Relaxed structures: Cd2SeTe

One point defect at a time was put into Cd2SeTe: Cd vacancy; Te interstitial. The perfect cell has 32 atoms. Its lattice was held, and the atoms relaxed.

A neutral Cd vacancy in Cd2SeTe (P-4m2), 32-atom cell, relaxed in PBEsol (Quantum ESPRESSO):
{"group": "Fmm2", "cell": {"a": 17.844, "b": 17.844, "c": 12.547}, "sites": [["Cd", "4a", 0, 0, 0.006], ["Cd", "8b", 0.25, 0.25, 0.0102], ["Cd", "8c", 0, 0.2489, 0.5135], ["Cd", "8d", 0.242, 0, 0.503], ["Cd", "16e", 0.1202, 0.1256, 0.7351], ["Cd", "16e", 0.1249, 0.1186, 0.2464], ["Se", "8c", 0, 0.1204, 0.6144], ["Se", "8c", 0, 0.1237, 0.1259], ["Se", "16e", 0.2498, 0.1234, 0.126], ["Te", "8d", 0.1056, 0, 0.3899], ["Te", "8d", 0.1277, 0, 0.8727], ["Te", "16e", 0.1245, 0.2496, 0.3741]]}

A neutral Te interstitial in Cd2SeTe (P-4m2), 32-atom cell, relaxed in PBEsol (Quantum ESPRESSO):
33
Lattice="8.9219 0 6.2734 0 8.9219 6.2734 0 -8.9219 6.2734" pbc="T T T"
Cd 2.372 -0.083 4.533
Te 0.051 4.429 6.097
Te 0.167 -0.024 6.236
Te 0.097 -4.415 6.278
Te 4.445 -4.292 6.32
Te 4.497 0.096 6.311
Cd 0.644 -6.612 7.845
Cd 4.071 2.407 7.884
Cd 0.091 6.596 7.854
Cd 0.113 -2.186 7.963
Cd 4.552 -2.102 8.022
Te 7.139 1.249 8.617
Se 6.813 -2.589 9.322
Se 2.307 6.675 9.314
Se 2.311 -2.204 9.406
Se 1.949 2.278 9.416
Se 2.623 -6.708 9.463
Se 5.561 2.687 10.083
Cd 2.367 -4.432 10.811
Cd 6.953 -0.453 10.837
Cd 2.383 0.048 10.772
Cd 2.293 4.504 10.825
Cd 6.784 -4.69 10.908
Cd 6.685 4.892 10.877
Te 4.652 0.032 12.383
Te 4.545 -4.365 12.514
Te 0.203 -0.05 12.508
Cd 4.652 2.276 14.041
Cd 4.517 -2.103 14.149
Cd 8.794 2.244 14.084
Se 6.758 -1.989 15.583
Se 6.721 2.137 15.65
Cd 6.794 0.056 17.263
